Relaxed structures: Ge3Si

In Ge3Si, a fraction x of the Ge atoms was replaced by Sn. Every composition used one cell of 8 atoms with 6 of these sites, and the atoms and the lattice relaxed.

Ge3Si (Cm), relaxed in PBE:
{"group": "Cm", "cell": {"a": 6.952, "b": 4.015, "c": 6.952, "beta": 109.46}, "sites": [["Ge", "2a", 0.0017, 0, 0.0052], ["Ge", "2a", 0.125, 0.5, 0.875], ["Ge", "2a", 0.4983, 0, 0.4948], ["Si", "2a", 0.125, 0, 0.375]]}

SnGe2Si (Cm), relaxed in PBE:
{"group": "Cm", "cell": {"a": 13.864, "b": 4.173, "c": 7.242, "beta": 99.94}, "sites": [["Ge", "2a", 0.0061, 0, 0.9941], ["Ge", "2a", 0.0066, 0.5, 0.5118], ["Ge", "2a", 0.2372, 0.5, 0.246], ["Ge", "2a", 0.4478, 0, 0.8156], ["Si", "2a", 0.1836, 0, 0.0703], ["Si", "2a", 0.1837, 0.5, 0.5504], ["Sn", "2a", 0.2509, 0, 0.7492], ["Sn", "2a", 0.434, 0.5, 0.3124]]}

Sn2GeSi (Cm), relaxed in PBE:
{"group": "Cm", "cell": {"a": 7.52, "b": 4.343, "c": 7.521, "beta": 109.45}, "sites": [["Ge", "2a", 0.1249, 0.5, 0.8747], ["Si", "2a", 0.1251, 0, 0.3753], ["Sn", "2a", 0.0014, 0, 0.0041], ["Sn", "2a", 0.4986, 0, 0.4959]]}

Sn3Si (Cm), relaxed in PBE:
{"group": "Cm", "cell": {"a": 7.788, "b": 4.493, "c": 7.817, "beta": 109.39}, "sites": [["Si", "2a", 0.1251, 0, 0.3753], ["Sn", "2a", 0.0062, 0, 0.0191], ["Sn", "2a", 0.1243, 0.5, 0.8728], ["Sn", "2a", 0.4943, 0, 0.4829]]}
